Crystal record: LaRh2Zn5 (Immm)

The starting structure is a calculated one from the Alexandria database (agm003480690).

Method
Structure relaxed by r2SCAN in our DFT code. Relaxed separately: PBEsol (our DFT code), the machine-learned potential PET-MAD-S 1.6 and r2SCAN+D3(BJ) (our DFT code).

Computing times, on virtual CPUs of a shared Intel Xeon server
Method | k-points | One run
r2SCAN (our DFT code) | 11×11×11 | 2.6 min on 2 CPUs
r2SCAN (VASP) | 11×11×11 | not given
PBEsol (our DFT code) | 11×11×11 | 2.7 min on 1 CPU
r2SCAN+D3(BJ) (our DFT code) | 11×11×11 | 2 min on 1 CPU
HSE06 (our DFT code) | 10×10×10 | 86 s on 16 CPUs
HSEsol (our DFT code) | 10×10×10 | 86 s on 16 CPUs
PET-MAD-S 1.6 | n/a | under 1 s on 1 CPU
PBEsol+DMFT (w2dynamics) | 10×10×10 | not given
One run is the wall time to compute the 8-atom cell from scratch, at fixed geometry with those k-points, plus any analysis of its bands, orbitals and charges, which differs between methods. DMFT's k-points and times are for primitive cells, which can have fewer atoms, and one run covers its bands and all the iterations of its loop.

The density of states is a broadened average over interpolated bands, and can be 20% or more from the value at the Fermi level itself.

Properties
Property | Method and value
Formation energy (eV/atom) | r2SCAN gives −0.431, PBEsol gives −0.369, PET-MAD-S 1.6 gives −0.453, r2SCAN+D3(BJ) gives −0.418
Volume per atom (Å³) | r2SCAN gives 17.40, PBEsol gives 16.94, PET-MAD-S 1.6 gives 17.56, r2SCAN+D3(BJ) gives 17.00
Bulk modulus (GPa) | PBEsol gives 91, PET-MAD-S 1.6 gives 81
Density of states at E_F (states/eV per atom) | r2SCAN gives 0.42, PBEsol gives 0.44, r2SCAN+D3(BJ) gives 0.42
Shear modulus (GPa) | PBEsol gives 25, PET-MAD-S 1.6 gives 27
Debye temperature from elasticity (K) | PBEsol gives 228, PET-MAD-S 1.6 gives 236
Highest phonon at Γ (cm⁻¹) | PBEsol gives 260, PET-MAD-S 1.6 gives 250

It has no band gap in r2SCAN. It has none in HSE06 or HSEsol either. Dynamical mean-field theory (PBEsol+DMFT in w2dynamics; U = 4.5 eV and J = 0.67 eV on Rh d; no 4f states) describes the paramagnet at 600 K. Such results depend on U and J. The paramagnet is a Fermi liquid. It has a mass enhancement of 1.0 and no large unscreened d moment.

Stability
At 0 K, PBEsol finds no imaginary vibration at the zone centre.

Structure
data_LaRh2Zn5
_symmetry_space_group_name_H-M 'Immm'
_symmetry_Int_Tables_number 71
_cell_length_a 4.013
_cell_length_b 7.475
_cell_length_c 9.278
_cell_angle_alpha 90
_cell_angle_beta 90
_cell_angle_gamma 90
loop_
_atom_site_label
_atom_site_fract_x
_atom_site_fract_y
_atom_site_fract_z
Zn1 0 0.5 0
Zn2 0 0.1783 0.3446
Rh1 0.5 0 0.2352
La1 0 0 0